Relaxed structures: Ta2Al3Sn

In Ta2Al3Sn, every Sn atom was replaced by Si, In or Pb. Each began in the structure of Ta2Al3Sn, and the atoms and the lattice relaxed within its symmetry.

Ta2Al3Sn (Fmmm), relaxed in rVV10 (Quantum ESPRESSO):
{"group": "Fmmm", "cell": {"a": 5.703, "b": 9.584, "c": 9.807}, "sites": [["Al", "4b", 0, 0, 0.5], ["Al", "8c", 0, 0.25, 0.25], ["Sn", "4a", 0, 0, 0], ["Ta", "8d", 0.25, 0, 0.25]]}

Ta2Al3Sn (Fmmm), relaxed in r2SCAN+SOC (our DFT code):
{"group": "Fmmm", "cell": {"a": 5.636, "b": 9.506, "c": 9.713}, "sites": [["Al", "4b", 0, 0, 0.5], ["Al", "8c", 0, 0.25, 0.25], ["Sn", "4a", 0, 0, 0], ["Ta", "8d", 0.25, 0, 0.25]]}

Ta2Al3Sn (Fmmm), relaxed in OFR2 (VASP):
{"group": "Fmmm", "cell": {"a": 5.621, "b": 9.463, "c": 9.671}, "sites": [["Al", "4b", 0, 0, 0.5], ["Al", "8c", 0, 0.25, 0.25], ["Sn", "4a", 0, 0, 0], ["Ta", "8d", 0.25, 0, 0.25]]}

Ta2Al3Sn (Fmmm), relaxed in optB88-vdW (CP2K):
{"group": "Fmmm", "cell": {"a": 5.661, "b": 9.574, "c": 9.837}, "sites": [["Al", "4b", 0, 0, 0.5], ["Al", "8c", 0, 0.25, 0.25], ["Sn", "4a", 0, 0, 0], ["Ta", "8d", 0.25, 0, 0.25]]}

Ta2Al3Si (Fmmm), relaxed in PBEsol (our DFT code):
{"group": "Fmmm", "cell": {"a": 5.517, "b": 9.113, "c": 9.477}, "sites": [["Al", "4b", 0, 0, 0.5], ["Al", "8c", 0, 0.25, 0.25], ["Si", "4a", 0, 0, 0], ["Ta", "8e", 0.25, 0.25, 0]]}

Ta2Al3Si (Fmmm), relaxed in r2SCAN+SOC (our DFT code):
{"group": "Fmmm", "cell": {"a": 5.523, "b": 9.158, "c": 9.525}, "sites": [["Al", "4b", 0, 0, 0.5], ["Al", "8c", 0, 0.25, 0.25], ["Si", "4a", 0, 0, 0], ["Ta", "8e", 0.25, 0.25, 0]]}

Ta2Al3Si (Fmmm), relaxed in OFR2 (VASP):
{"group": "Fmmm", "cell": {"a": 5.514, "b": 9.129, "c": 9.485}, "sites": [["Al", "4b", 0, 0, 0.5], ["Al", "8c", 0, 0.25, 0.25], ["Si", "4a", 0, 0, 0], ["Ta", "8e", 0.25, 0.25, 0]]}

Ta2Al3Si (Fmmm), relaxed in HSE06 (our DFT code):
{"group": "Fmmm", "cell": {"a": 5.518, "b": 9.157, "c": 9.535}, "sites": [["Al", "4b", 0, 0, 0.5], ["Al", "8c", 0, 0.25, 0.25], ["Si", "4a", 0, 0, 0], ["Ta", "8e", 0.25, 0.25, 0]]}

Ta2Al3Si (Fmmm), relaxed in optB88-vdW (CP2K):
{"group": "Fmmm", "cell": {"a": 5.54, "b": 9.226, "c": 9.594}, "sites": [["Al", "4b", 0, 0, 0.5], ["Al", "8c", 0, 0.25, 0.25], ["Si", "4a", 0, 0, 0], ["Ta", "8e", 0.25, 0.25, 0]]}

Ta2Al3In (Fmmm), relaxed in PBEsol (our DFT code):
{"group": "Fmmm", "cell": {"a": 5.548, "b": 9.546, "c": 9.866}, "sites": [["Al", "4b", 0, 0, 0.5], ["Al", "8c", 0, 0.25, 0.25], ["In", "4a", 0, 0, 0], ["Ta", "8d", 0.25, 0, 0.25]]}

Ta2Al3In (Fmmm), relaxed in r2SCAN+SOC (our DFT code):
{"group": "Fmmm", "cell": {"a": 5.59, "b": 9.569, "c": 9.903}, "sites": [["Al", "4b", 0, 0, 0.5], ["Al", "8c", 0, 0.25, 0.25], ["In", "4a", 0, 0, 0], ["Ta", "8d", 0.25, 0, 0.25]]}

Ta2Al3In (Fmmm), relaxed in OFR2 (VASP):
{"group": "Fmmm", "cell": {"a": 5.562, "b": 9.536, "c": 9.862}, "sites": [["Al", "4b", 0, 0, 0.5], ["Al", "8c", 0, 0.25, 0.25], ["In", "4a", 0, 0, 0], ["Ta", "8d", 0.25, 0, 0.25]]}

Ta2Al3In (Fmmm), relaxed in HSE06 (our DFT code):
{"group": "Fmmm", "cell": {"a": 5.592, "b": 9.571, "c": 9.905}, "sites": [["Al", "4b", 0, 0, 0.5], ["Al", "8c", 0, 0.25, 0.25], ["In", "4a", 0, 0, 0], ["Ta", "8d", 0.25, 0, 0.25]]}

Ta2Al3In (Fmmm), relaxed in optB88-vdW (CP2K):
{"group": "Fmmm", "cell": {"a": 5.602, "b": 9.628, "c": 10.001}, "sites": [["Al", "4b", 0, 0, 0.5], ["Al", "8c", 0, 0.25, 0.25], ["In", "4a", 0, 0, 0], ["Ta", "8d", 0.25, 0, 0.25]]}

Ta2Al3Pb (Fmmm), relaxed in PBEsol (our DFT code):
{"group": "Fmmm", "cell": {"a": 5.651, "b": 9.466, "c": 9.814}, "sites": [["Al", "4b", 0, 0, 0.5], ["Al", "8c", 0, 0.25, 0.25], ["Pb", "4a", 0, 0, 0], ["Ta", "8d", 0.25, 0, 0.25]]}

Ta2Al3Pb (Fmmm), relaxed in rVV10 (Quantum ESPRESSO):
{"group": "Fmmm", "cell": {"a": 5.735, "b": 9.593, "c": 9.98}, "sites": [["Al", "4b", 0, 0, 0.5], ["Al", "8c", 0, 0.25, 0.25], ["Pb", "4a", 0, 0, 0], ["Ta", "8d", 0.25, 0, 0.25]]}

Ta2Al3Pb (Fmmm), relaxed in r2SCAN+SOC (our DFT code):
{"group": "Fmmm", "cell": {"a": 5.658, "b": 9.52, "c": 9.858}, "sites": [["Al", "4b", 0, 0, 0.5], ["Al", "8c", 0, 0.25, 0.25], ["Pb", "4a", 0, 0, 0], ["Ta", "8d", 0.25, 0, 0.25]]}

Ta2Al3Pb (Fmmm), relaxed in OFR2 (VASP):
{"group": "Fmmm", "cell": {"a": 5.647, "b": 9.471, "c": 9.82}, "sites": [["Al", "4b", 0, 0, 0.5], ["Al", "8c", 0, 0.25, 0.25], ["Pb", "4a", 0, 0, 0], ["Ta", "8d", 0.25, 0, 0.25]]}

Ta2Al3Pb (Fmmm), relaxed in HSE06 (our DFT code):
{"group": "Fmmm", "cell": {"a": 5.656, "b": 9.528, "c": 9.854}, "sites": [["Al", "4b", 0, 0, 0.5], ["Al", "8c", 0, 0.25, 0.25], ["Pb", "4a", 0, 0, 0], ["Ta", "8d", 0.25, 0, 0.25]]}

Ta2Al3Pb (Fmmm), relaxed in optB88-vdW (CP2K):
{"group": "Fmmm", "cell": {"a": 5.686, "b": 9.585, "c": 9.98}, "sites": [["Al", "4b", 0, 0, 0.5], ["Al", "8c", 0, 0.25, 0.25], ["Pb", "4a", 0, 0, 0], ["Ta", "8d", 0.25, 0, 0.25]]}
